Relaxed structures: HfTiN2

The amount of As in HfTiN2 was varied, by putting it in place of one N atom (next to 4 Hf and 2 Ti) in cells of 40, 16 and 8 atoms. In each cell the atoms and the lattice relaxed.

As substituting for N (next to 4 Hf and 2 Ti) in HfTiN2 (P4/mmm), 5% As, relaxed in PBEsol (Quantum ESPRESSO):
{"group": "I4/m", "cell": {"a": 9.943, "c": 8.791}, "sites": [["As", "2a", 0, 0, 0], ["Hf", "4c", 0, 0.5, 0], ["Hf", "8h", 0.1002, 0.2004, 0.5], ["Hf", "8h", 0.1082, 0.2182, 0], ["N", "2b", 0, 0, 0.5], ["N", "4d", 0, 0.5, 0.25], ["N", "8h", 0.0923, 0.7032, 0.5], ["N", "8h", 0.1005, 0.6988, 0], ["N", "16i", 0.1022, 0.2021, 0.2503], ["Ti", "4e", 0, 0, 0.2699], ["Ti", "16i", 0.0975, 0.7019, 0.2458]]}

As substituting for N (next to 4 Hf and 2 Ti) in HfTiN2 (P4/mmm), 12.5% As, relaxed in PBEsol (Quantum ESPRESSO):
{"group": "I4/mmm", "cell": {"a": 6.439, "c": 8.869}, "sites": [["As", "2b", 0, 0, 0.5], ["Hf", "8h", 0.2327, 0.2327, 0], ["N", "2a", 0, 0, 0], ["N", "4c", 0, 0.5, 0], ["N", "8f", 0.25, 0.25, 0.25], ["Ti", "4d", 0, 0.5, 0.25], ["Ti", "4e", 0, 0, 0.23]]}

As substituting for N (next to 4 Hf and 2 Ti) in HfTiN2 (P4/mmm), 25% As, relaxed in PBEsol (Quantum ESPRESSO):
8
Lattice="-3.4963 3.5673 -0.1362 -3.4963 -3.5673 0.1362 3.4963 -0.1785 4.402" pbc="T T T"
Hf -3.522 -0.171 0.037
Ti -1.783 2.067 1.884
N -3.786 -0.104 2.188
N 0.346 -0.104 2.188
Ti -1.783 -2.274 2.491
As -1.605 1.591 4.321
Hf -0.026 -3.604 4.475
N -1.639 -1.976 4.457
